Al5Ga3Te2Se3S3 (P3m1)

This crystal was derived from Ga4TeSe3 (P3m1; itself made from GaSe by substitution) by replacing 50% of the Se by S in an ordered pattern, then replacing 62.5% of the Ga by Al in an ordered pattern.

How was it computed?
The geometry is from PBE+D3(BJ) (our DFT code, 420 eV cutoff) under symmetry constraints. Single-point runs followed with the hybrid HSE06@PBE (GPAW).

Computing times, on virtual CPUs of a shared Intel Xeon (Granite Rapids) server
Method | k-points | One run
PBE+D3(BJ) (our DFT code) | 8×8×1 | 3.1 min on 1 CPU
HSE06@PBE (GPAW) | 5×5×1 | not given
One run is the wall time to compute the 16-atom cell from scratch, at fixed geometry with those k-points, plus any analysis of its bands, orbitals and charges, which differs between methods.

The HSE06@PBE k-mesh misses a band edge, which was reached by a step of 0.14 eV along the PBE+D3(BJ) bands. Spin-orbit coupling is left out of the properties listed below, though the crystal holds Te. The formation energy's elemental references include the S8 molecule.

What does the calculation predict?
Property | Method and value
Band gap (eV) | PBE+D3(BJ) gives 0.57, HSE06@PBE gives 1.18
Formation energy (eV/atom) | PBE+D3(BJ) gives −0.567
Volume per atom (Å³) | PBE+D3(BJ) gives 24.65

In PBE+D3(BJ) the gap is indirect; the valence edge is mainly Te p.

What is known of its stability?
At 0 K, the machine-learned potential PET-OMat-S+D3(BJ) finds no imaginary vibration in a supercell of 64 atoms. Its PBE+D3(BJ) energy of mixing from Ga8Te2Se3S3 and Al8Te2Se3S3 in the P3m1 structure is +14 meV/atom.

Where are the atoms?
The crystal is trigonal (P3m1). Its primitive cell in extended XYZ format, in Å:
16
Lattice="3.7674 0 0 -1.8837 -3.2627 0 0 0 -32.0879" pbc="T T T"
Al 1.884 -1.088 -30.952
Al 1.884 -1.088 -15.038
Al 0 0 -9.132
Al 0 0 -22.772
Al 0 0 -6.569
Ga 1.884 -1.088 -17.529
Ga 1.884 -1.088 -1.348
Ga 0 0 -25.265
S 0 0 -18.553
S 0 -2.175 -5.628
S 0 -2.175 -26.291
Se 0 0 -2.54
Se 0 -2.175 -21.635
Se 0 -2.175 -10.298
Te 0 0 -29.535
Te 0 0 -13.62